Mg2MnIBr5 (Cm)

Mg2MnIBr5 was modelled from Mg2MnI6 (P-31m) by replacing 83.3% of the I by Br in an ordered pattern.

How was it computed?
We optimised the atoms and lattice with plane-wave r2SCAN+rVV10 in our DFT code, keeping the symmetry. We then ran G0W0@r2SCAN (VASP) on the result.

Computing times, on virtual CPUs of a shared AMD EPYC server
Method | k-points | One run
r2SCAN+rVV10 (our DFT code) | 4×4×4 | 83 s on 2 CPUs
SCAN+rVV10 (VASP) | 4×4×4 | not given
HSE06 (VASP) | 2×2×2 | not given
DD-RSH-CAM (our DFT code) | 2×2×2 | 1.7 min on 1 CPU
G0W0@r2SCAN (VASP) | 3×3×2 | not given
evGW0@r2SCAN (VASP) | 2×2×2 | not given
PBEsol+DMFT (w2dynamics) | 6×6×6 | not given
One run is the wall time to compute the 9-atom cell from scratch, at fixed geometry with those k-points, plus any analysis of its bands, orbitals and charges, which differs between methods. One run of DD-RSH-CAM (our DFT code) leaves out the run for its permittivity. DMFT's k-points and times are for primitive cells, which can have fewer atoms, and one run covers its bands and all the iterations of its loop.

The G0W0@r2SCAN gap is rough, as its basis and k-mesh aren't fully converged. Spin-orbit coupling is left out of the properties listed below, though the crystal holds I. The formation energy's elemental references include the Br2 molecule, the I2 molecule and antiferromagnetic fcc Mn. Bulk Mg2MnIBr5 was computed with parallel spins. At its relaxed geometry under rVV10, the lower of two antiparallel starts ends within 15 meV per magnetic atom, so the true order is left open.

What does the calculation predict?
Band gap (eV): r2SCAN+rVV10 gives 2.96, G0W0@r2SCAN gives 5.27
Formation energy (eV/atom): r2SCAN+rVV10 gives −1.687
Spin moment per atom (μB): r2SCAN+rVV10 gives 0.56
Volume per atom (Å³): r2SCAN+rVV10 gives 28.05

In r2SCAN+rVV10 the valence edge is mainly Br p, I p and Mn d; the conduction edge is mainly Mn d. The self-consistent evGW0@r2SCAN in the program VASP gives a band gap of 5.56 eV. LDA in the program GPAW disagrees on the band gap, giving 1.50 eV. Dynamical mean-field theory (PBEsol+DMFT in w2dynamics; U = 6.8 eV and J = 0.76 eV on Mn d; a static U of 3 eV on Br p and 3 eV on I p) describes the paramagnet at 600 K. Such results depend on U and J, and a gap is typically 0.6 eV off. The paramagnet is an insulator, whose gap is set by a wide band with few states. It has a gap of about 4.2 eV and unscreened d moments of up to 4.9 μB.

What is known of its stability?
At 0 K, rVV10 in our DFT code finds no imaginary vibration at the zone centre. Its r2SCAN+rVV10 energy of mixing from Mg2MnI6 and Mg2MnBr6 in the P-31m structure is +8 meV/atom.

Where are the atoms?
data_Mg2MnIBr5
_symmetry_space_group_name_H-M 'Cm'
_symmetry_Int_Tables_number 8
_cell_length_a 6.718
_cell_length_b 11.668
_cell_length_c 6.442
_cell_angle_alpha 90
_cell_angle_beta 90.09
_cell_angle_gamma 90
loop_
_atom_site_label
_atom_site_fract_x
_atom_site_fract_y
_atom_site_fract_z
Mg1 0.497 0.1699 0.0057
Mn1 0.0039 0 0.0028
Br1 0.3325 0.333 0.2358
Br2 0.1674 0.1675 0.7725
Br3 0.3348 0 0.2343
I1 0.6674 0 0.7348